Relaxed structures: CdSn2O5

Biaxial strain was applied to CdSn2O5 in the (001) plane. Positive strain is tensile. Indices refer to the conventional cell of the ordered crystal (Cmcm). The atoms and the rest of the lattice relaxed, so that the only stress is the imposed one.

CdSn2O5 (Cmcm), -1.5% biaxial strain in the (001) plane, relaxed in PBE (Quantum ESPRESSO):
{"group": "Cmcm", "cell": {"a": 3.92, "b": 10.696, "c": 10.994}, "sites": [["Cd", "4c", 0, 0.1868, 0.75], ["O", "4c", 0, 0.1999, 0.25], ["O", "8f", 0, 0.0496, 0.6061], ["O", "8f", 0, 0.3061, 0.5537], ["Sn", "8f", 0, 0.133, 0.0649]]}

CdSn2O5 (Cmcm), -3% biaxial strain in the (001) plane, relaxed in PBE (Quantum ESPRESSO):
{"group": "Cmcm", "cell": {"a": 3.86, "b": 10.533, "c": 11.161}, "sites": [["Cd", "4c", 0, 0.1846, 0.75], ["O", "4c", 0, 0.1983, 0.25], ["O", "8f", 0, 0.0514, 0.6045], ["O", "8f", 0, 0.3056, 0.5546], ["Sn", "8f", 0, 0.133, 0.0662]]}

CdSn2O5 (Cmcm), -4.5% biaxial strain in the (001) plane, relaxed in PBE (Quantum ESPRESSO):
{"group": "Cmcm", "cell": {"a": 3.8, "b": 10.37, "c": 11.339}, "sites": [["Cd", "4c", 0, 0.182, 0.75], ["O", "4c", 0, 0.1965, 0.25], ["O", "8f", 0, 0.0534, 0.6027], ["O", "8f", 0, 0.3048, 0.5556], ["Sn", "8f", 0, 0.1329, 0.0676]]}

CdSn2O5 (Cmcm), -4.5% biaxial strain in the (001) plane, other dimensions held, relaxed in PBE (Quantum ESPRESSO):
{"group": "Cmcm", "cell": {"a": 3.8, "b": 10.37, "c": 10.843}, "sites": [["Cd", "4c", 0, 0.1883, 0.75], ["O", "4c", 0, 0.1972, 0.25], ["O", "8f", 0, 0.0517, 0.6069], ["O", "8f", 0, 0.3071, 0.5535], ["Sn", "8f", 0, 0.1327, 0.0662]]}
